Relaxed structures: In2PCl

In In2PCl, every Cl atom was replaced by Br or I. Each began in the structure of In2PCl, and the atoms and the lattice relaxed within its symmetry.

In2PBr (P-6m2), unstable to distortion according to a learned potential, relaxed in rev-vdW-DF2 (VASP):
{"group": "P-6m2", "cell": {"a": 4.181, "c": 18.536}, "sites": [["Br", "2h", "1/3", "2/3", 0.2951], ["In", "2g", 0, 0, 0.0986], ["In", "2i", "2/3", "1/3", 0.3886], ["P", "2i", "2/3", "1/3", 0.1314]]}

In2PI (P-6m2), unstable to distortion according to a learned potential, relaxed in rev-vdW-DF2 (VASP):
{"group": "P-6m2", "cell": {"a": 4.207, "c": 19.293}, "sites": [["I", "2h", "1/3", "2/3", 0.2904], ["In", "2g", 0, 0, 0.0954], ["In", "2i", "2/3", "1/3", 0.3937], ["P", "2i", "2/3", "1/3", 0.1265]]}

In2PBr (P-6m2), held on the lattice of In2PCl, relaxed in rev-vdW-DF2 (VASP):
{"group": "P-6m2", "cell": {"a": 4.182, "c": 17.834}, "sites": [["Br", "2h", "1/3", "2/3", 0.2951], ["In", "2g", 0, 0, 0.0989], ["In", "2i", "2/3", "1/3", 0.3913], ["P", "2i", "2/3", "1/3", 0.133]]}
